Relaxed structures: CdIn2S4

In CdIn2S4, every S atom was replaced by O or Se. Each began in the structure of CdIn2S4, and the atoms and the lattice relaxed within its symmetry.

CdIn2S4 (Fd-3m), relaxed in PBE (VASP):
{"group": "Fd-3m", "origin": 2, "cell": {"a": 11.021}, "sites": [["Cd", "8a", 0.125, 0.125, 0.125], ["In", "16d", 0, 0, 0.5], ["S", "32e", 0.0098, 0.0098, 0.7402]]}

CdIn2S4 (Fd-3m), relaxed in LDA (SIESTA):
{"group": "Fd-3m", "origin": 2, "cell": {"a": 10.803}, "sites": [["Cd", "8a", 0.125, 0.125, 0.125], ["In", "16d", 0, 0, 0.5], ["S", "32e", 0.009, 0.009, 0.741]]}

CdIn2Se4 (Fd-3m), relaxed in LDA (SIESTA):
{"group": "Fd-3m", "origin": 2, "cell": {"a": 11.321}, "sites": [["Cd", "8a", 0.125, 0.125, 0.125], ["In", "16d", 0, 0, 0.5], ["Se", "32e", 0.0089, 0.0089, 0.7411]]}

CdIn2Se4 (Fd-3m), held on the lattice of CdIn2S4, relaxed in PBE (VASP):
{"group": "Fd-3m", "origin": 2, "cell": {"a": 11.021}, "sites": [["Cd", "8a", 0.125, 0.125, 0.125], ["In", "16d", 0, 0, 0.5], ["Se", "32e", 0.0079, 0.0079, 0.7421]]}

CdIn2Se4 (Fd-3m), held on the lattice of CdIn2S4, relaxed in LDA (SIESTA):
{"group": "Fd-3m", "origin": 2, "cell": {"a": 10.803}, "sites": [["Cd", "8a", 0.125, 0.125, 0.125], ["In", "16d", 0, 0, 0.5], ["Se", "32e", 0.0075, 0.0075, 0.7425]]}
